BaScAuTe3 (P21/m)

The starting structure is a calculated one from the Alexandria database (agm005026587).

HSE06: hybrid DFT (our DFT code), gave the structure
r2SCAN: meta-GGA DFT (our DFT code), relaxed for itself
r2SCAN+SOC: meta-GGA DFT (our DFT code), at the HSE06 geometry
PET-OMAD-S: machine-learned potential, relaxed for itself

Computing times, on virtual CPUs of a shared AMD EPYC server
Method | k-points | One run
HSE06 (our DFT code) | 3×6×3 | 80 s on 4 CPUs
HSE06 (VASP) | 2×4×2 | not given
r2SCAN (our DFT code) | 3×6×3 | 2 min on 1 CPU
mBEEF (VASP) | 3×6×3 | not given
r2SCAN+SOC (our DFT code) | 3×6×3 | 78 s on 4 CPUs
HSEsol (our DFT code) | 2×4×2 | 1.7 min on 2 CPUs
PET-OMAD-S | n/a | under 1 s on 1 CPU
One run is the wall time to compute the 12-atom cell from scratch, at fixed geometry with those k-points, plus any analysis of its bands, orbitals and charges, which differs between methods. Semilocal runs correct the energies, forces and stresses of HSE06 (VASP) and HSEsol (our DFT code) for a coarse k-mesh, and a single run's time leaves them out.

The crystal is monoclinic, P21/m (No. 11), with a = 8.826 Å, b = 4.380 Å, c = 10.056 Å, β = 105.8°. Its sites are Sc 2e (0.322, 1/4, 0.8414); Te 2e (0.893, 1/4, 0.1278), 2e (0.448, 1/4, 0.1458), 2e (0.263, 1/4, 0.5428); Ba 2e (0.204, 3/4, 0.2627); Au 2e (0.080, 3/4, 0.5904). Sc has 6 Te at 2.90 to 2.97 Å.

At 0 K, PBEsol in our DFT code finds no imaginary vibration at the zone centre.

Property | Method and value
Band gap (eV) | HSE06 gives 0.73, r2SCAN gives 0.36, r2SCAN+SOC gives 0.26
Formation energy (eV/atom) | HSE06 gives −1.333, r2SCAN gives −1.329, PET-OMAD-S gives −1.123
Volume per atom (Å³) | HSE06 gives 31.17, r2SCAN gives 31.42, PET-OMAD-S gives 29.73
Bulk modulus (GPa) | PET-OMAD-S gives 40
Harmonic-mean electron mass (m_e) | r2SCAN gives 0.457
Harmonic-mean hole mass (m_e) | r2SCAN gives 0.34
Shear modulus (GPa) | PET-OMAD-S gives 18

In HSE06 the gap is indirect; the valence edge is mainly Te p and Au d; the conduction edge is mainly Sc d. PBEsol in our DFT code disagrees on the band gap, giving 0.00 eV.